Relaxed structures: InGa3Al3P7

In InGa3Al3P7, every P atom was replaced by As or Sb. Each began in the structure of InGa3Al3P7, and the atoms and the lattice relaxed within its symmetry.

InGa3Al3P7 (R3m), relaxed in r2SCAN (our DFT code):
{"group": "R3m", "cell": {"a": 3.906, "c": 67.169}, "sites": [["Al", "3a", 0, 0, 0.4299], ["Al", "3a", 0, 0, 0.7164], ["Al", "3a", 0, 0, 0.8568], ["Ga", "3a", 0, 0, 0.1433], ["Ga", "3a", 0, 0, 0.2835], ["Ga", "3a", 0, 0, 0.5702], ["In", "3a", 0, 0, 0.9995], ["P", "3a", 0, 0, 0.1081], ["P", "3a", 0, 0, 0.2483], ["P", "3a", 0, 0, 0.3946], ["P", "3a", 0, 0, 0.5349], ["P", "3a", 0, 0, 0.6814], ["P", "3a", 0, 0, 0.8215], ["P", "3a", 0, 0, 0.9616]]}

InGa3Al3P7 (R3m), relaxed in PBEsol (our DFT code):
{"group": "R3m", "cell": {"a": 3.897, "c": 66.995}, "sites": [["Al", "3a", 0, 0, 0.4299], ["Al", "3a", 0, 0, 0.7163], ["Al", "3a", 0, 0, 0.8568], ["Ga", "3a", 0, 0, 0.1433], ["Ga", "3a", 0, 0, 0.2835], ["Ga", "3a", 0, 0, 0.5702], ["In", "3a", 0, 0, 0.9994], ["P", "3a", 0, 0, 0.1081], ["P", "3a", 0, 0, 0.2483], ["P", "3a", 0, 0, 0.3945], ["P", "3a", 0, 0, 0.535], ["P", "3a", 0, 0, 0.6813], ["P", "3a", 0, 0, 0.8215], ["P", "3a", 0, 0, 0.9616]]}

InGa3Al3P7 (R3m), relaxed in HSE03+SOC (our DFT code):
{"group": "R3m", "cell": {"a": 3.913, "c": 67.244}, "sites": [["Al", "3a", 0, 0, 0.1432], ["Al", "3a", 0, 0, 0.2836], ["Al", "3a", 0, 0, 0.5702], ["Ga", "3a", 0, 0, 0.4298], ["Ga", "3a", 0, 0, 0.7164], ["Ga", "3a", 0, 0, 0.8568], ["In", "3a", 0, 0, 0.0003], ["P", "3a", 0, 0, 0.0382], ["P", "3a", 0, 0, 0.1785], ["P", "3a", 0, 0, 0.3186], ["P", "3a", 0, 0, 0.4652], ["P", "3a", 0, 0, 0.6055], ["P", "3a", 0, 0, 0.7516], ["P", "3a", 0, 0, 0.8921]]}

InGa3Al3P7 (R3m), relaxed in LDA (CP2K):
{"group": "R3m", "cell": {"a": 3.87, "c": 66.53}, "sites": [["Al", "3a", 0, 0, 0.4299], ["Al", "3a", 0, 0, 0.7164], ["Al", "3a", 0, 0, 0.8568], ["Ga", "3a", 0, 0, 0.1433], ["Ga", "3a", 0, 0, 0.2835], ["Ga", "3a", 0, 0, 0.5702], ["In", "3a", 0, 0, 0.9995], ["P", "3a", 0, 0, 0.108], ["P", "3a", 0, 0, 0.2483], ["P", "3a", 0, 0, 0.3946], ["P", "3a", 0, 0, 0.5349], ["P", "3a", 0, 0, 0.6814], ["P", "3a", 0, 0, 0.8215], ["P", "3a", 0, 0, 0.9616]]}

InGa3Al3As7 (R3m), relaxed in r2SCAN (our DFT code):
{"group": "R3m", "cell": {"a": 4.053, "c": 69.658}, "sites": [["Al", "3a", 0, 0, 0.4299], ["Al", "3a", 0, 0, 0.7163], ["Al", "3a", 0, 0, 0.8568], ["As", "3a", 0, 0, 0.1079], ["As", "3a", 0, 0, 0.2484], ["As", "3a", 0, 0, 0.3945], ["As", "3a", 0, 0, 0.5349], ["As", "3a", 0, 0, 0.6813], ["As", "3a", 0, 0, 0.8215], ["As", "3a", 0, 0, 0.9618], ["Ga", "3a", 0, 0, 0.1432], ["Ga", "3a", 0, 0, 0.2836], ["Ga", "3a", 0, 0, 0.5702], ["In", "3a", 0, 0, 0.9996]]}

InGa3Al3As7 (R3m), relaxed in HSE03+SOC (our DFT code):
{"group": "R3m", "cell": {"a": 4.064, "c": 69.819}, "sites": [["Al", "3a", 0, 0, 0.4298], ["Al", "3a", 0, 0, 0.7163], ["Al", "3a", 0, 0, 0.8568], ["As", "3a", 0, 0, 0.1078], ["As", "3a", 0, 0, 0.2484], ["As", "3a", 0, 0, 0.3944], ["As", "3a", 0, 0, 0.5348], ["As", "3a", 0, 0, 0.6813], ["As", "3a", 0, 0, 0.8215], ["As", "3a", 0, 0, 0.962], ["Ga", "3a", 0, 0, 0.1432], ["Ga", "3a", 0, 0, 0.2837], ["Ga", "3a", 0, 0, 0.5702], ["In", "3a", 0, 0, 0.9997]]}

InGa3Al3As7 (R3m), relaxed in LDA (CP2K):
{"group": "R3m", "cell": {"a": 4.019, "c": 69.052}, "sites": [["Al", "3a", 0, 0, 0.4299], ["Al", "3a", 0, 0, 0.7163], ["Al", "3a", 0, 0, 0.8568], ["As", "3a", 0, 0, 0.1079], ["As", "3a", 0, 0, 0.2484], ["As", "3a", 0, 0, 0.3945], ["As", "3a", 0, 0, 0.5348], ["As", "3a", 0, 0, 0.6813], ["As", "3a", 0, 0, 0.8215], ["As", "3a", 0, 0, 0.9619], ["Ga", "3a", 0, 0, 0.1432], ["Ga", "3a", 0, 0, 0.2837], ["Ga", "3a", 0, 0, 0.5702], ["In", "3a", 0, 0, 0.9996]]}

InGa3Al3Sb7 (R3m), relaxed in r2SCAN (our DFT code):
{"group": "R3m", "cell": {"a": 4.392, "c": 75.404}, "sites": [["Al", "3a", 0, 0, 0.4298], ["Al", "3a", 0, 0, 0.7159], ["Al", "3a", 0, 0, 0.857], ["Ga", "3a", 0, 0, 0.1433], ["Ga", "3a", 0, 0, 0.2839], ["Ga", "3a", 0, 0, 0.5705], ["In", "3a", 0, 0, 0.9995], ["Sb", "3a", 0, 0, 0.108], ["Sb", "3a", 0, 0, 0.2486], ["Sb", "3a", 0, 0, 0.3942], ["Sb", "3a", 0, 0, 0.5352], ["Sb", "3a", 0, 0, 0.6807], ["Sb", "3a", 0, 0, 0.8215], ["Sb", "3a", 0, 0, 0.962]]}

InGa3Al3Sb7 (R3m), relaxed in PBEsol (our DFT code):
{"group": "R3m", "cell": {"a": 4.376, "c": 75.088}, "sites": [["Al", "3a", 0, 0, 0.4298], ["Al", "3a", 0, 0, 0.7159], ["Al", "3a", 0, 0, 0.857], ["Ga", "3a", 0, 0, 0.1433], ["Ga", "3a", 0, 0, 0.2839], ["Ga", "3a", 0, 0, 0.5706], ["In", "3a", 0, 0, 0.9994], ["Sb", "3a", 0, 0, 0.108], ["Sb", "3a", 0, 0, 0.2487], ["Sb", "3a", 0, 0, 0.3942], ["Sb", "3a", 0, 0, 0.5352], ["Sb", "3a", 0, 0, 0.6806], ["Sb", "3a", 0, 0, 0.8215], ["Sb", "3a", 0, 0, 0.962]]}

InGa3Al3Sb7 (R3m), relaxed in HSE03+SOC (our DFT code):
{"group": "R3m", "cell": {"a": 4.397, "c": 75.508}, "sites": [["Al", "3a", 0, 0, 0.4297], ["Al", "3a", 0, 0, 0.7159], ["Al", "3a", 0, 0, 0.8569], ["Ga", "3a", 0, 0, 0.1432], ["Ga", "3a", 0, 0, 0.284], ["Ga", "3a", 0, 0, 0.5705], ["In", "3a", 0, 0, 0.9996], ["Sb", "3a", 0, 0, 0.1079], ["Sb", "3a", 0, 0, 0.2487], ["Sb", "3a", 0, 0, 0.3942], ["Sb", "3a", 0, 0, 0.5351], ["Sb", "3a", 0, 0, 0.6807], ["Sb", "3a", 0, 0, 0.8215], ["Sb", "3a", 0, 0, 0.9622]]}

InGa3Al3Sb7 (R3m), relaxed in LDA (CP2K):
{"group": "R3m", "cell": {"a": 4.337, "c": 74.421}, "sites": [["Al", "3a", 0, 0, 0.4298], ["Al", "3a", 0, 0, 0.7159], ["Al", "3a", 0, 0, 0.857], ["Ga", "3a", 0, 0, 0.1433], ["Ga", "3a", 0, 0, 0.2839], ["Ga", "3a", 0, 0, 0.5706], ["In", "3a", 0, 0, 0.9994], ["Sb", "3a", 0, 0, 0.108], ["Sb", "3a", 0, 0, 0.2487], ["Sb", "3a", 0, 0, 0.3942], ["Sb", "3a", 0, 0, 0.5352], ["Sb", "3a", 0, 0, 0.6806], ["Sb", "3a", 0, 0, 0.8215], ["Sb", "3a", 0, 0, 0.962]]}

InGa3Al3As7 (R3m), held on the lattice of InGa3Al3P7, relaxed in r2SCAN (our DFT code):
{"group": "R3m", "cell": {"a": 3.906, "c": 67.17}, "sites": [["Al", "3a", 0, 0, 0.1431], ["Al", "3a", 0, 0, 0.2834], ["Al", "3a", 0, 0, 0.57], ["As", "3a", 0, 0, 0.0384], ["As", "3a", 0, 0, 0.1785], ["As", "3a", 0, 0, 0.3185], ["As", "3a", 0, 0, 0.4652], ["As", "3a", 0, 0, 0.6054], ["As", "3a", 0, 0, 0.7517], ["As", "3a", 0, 0, 0.892], ["Ga", "3a", 0, 0, 0.4298], ["Ga", "3a", 0, 0, 0.7165], ["Ga", "3a", 0, 0, 0.8567], ["In", "3a", 0, 0, 0.0008]]}

InGa3Al3As7 (R3m), held on the lattice of InGa3Al3P7, relaxed in PBEsol (our DFT code):
{"group": "R3m", "cell": {"a": 3.897, "c": 66.995}, "sites": [["Al", "3a", 0, 0, 0.1431], ["Al", "3a", 0, 0, 0.2835], ["Al", "3a", 0, 0, 0.57], ["As", "3a", 0, 0, 0.0384], ["As", "3a", 0, 0, 0.1785], ["As", "3a", 0, 0, 0.3185], ["As", "3a", 0, 0, 0.4651], ["As", "3a", 0, 0, 0.6054], ["As", "3a", 0, 0, 0.7517], ["As", "3a", 0, 0, 0.8919], ["Ga", "3a", 0, 0, 0.4298], ["Ga", "3a", 0, 0, 0.7164], ["Ga", "3a", 0, 0, 0.8566], ["In", "3a", 0, 0, 0.0008]]}

InGa3Al3As7 (R3m), held on the lattice of InGa3Al3P7, relaxed in HSE03+SOC (our DFT code):
{"group": "R3m", "cell": {"a": 3.913, "c": 67.244}, "sites": [["Al", "3a", 0, 0, 0.1432], ["Al", "3a", 0, 0, 0.2835], ["Al", "3a", 0, 0, 0.5701], ["As", "3a", 0, 0, 0.0383], ["As", "3a", 0, 0, 0.1785], ["As", "3a", 0, 0, 0.3185], ["As", "3a", 0, 0, 0.4652], ["As", "3a", 0, 0, 0.6054], ["As", "3a", 0, 0, 0.7517], ["As", "3a", 0, 0, 0.8921], ["Ga", "3a", 0, 0, 0.4298], ["Ga", "3a", 0, 0, 0.7164], ["Ga", "3a", 0, 0, 0.8567], ["In", "3a", 0, 0, 0.0006]]}

InGa3Al3As7 (R3m), held on the lattice of InGa3Al3P7, relaxed in LDA (CP2K):
{"group": "R3m", "cell": {"a": 3.87, "c": 66.531}, "sites": [["Al", "3a", 0, 0, 0.43], ["Al", "3a", 0, 0, 0.7166], ["Al", "3a", 0, 0, 0.8568], ["As", "3a", 0, 0, 0.108], ["As", "3a", 0, 0, 0.2483], ["As", "3a", 0, 0, 0.3946], ["As", "3a", 0, 0, 0.5347], ["As", "3a", 0, 0, 0.6816], ["As", "3a", 0, 0, 0.8215], ["As", "3a", 0, 0, 0.9616], ["Ga", "3a", 0, 0, 0.1433], ["Ga", "3a", 0, 0, 0.2836], ["Ga", "3a", 0, 0, 0.5701], ["In", "3a", 0, 0, 0.9993]]}
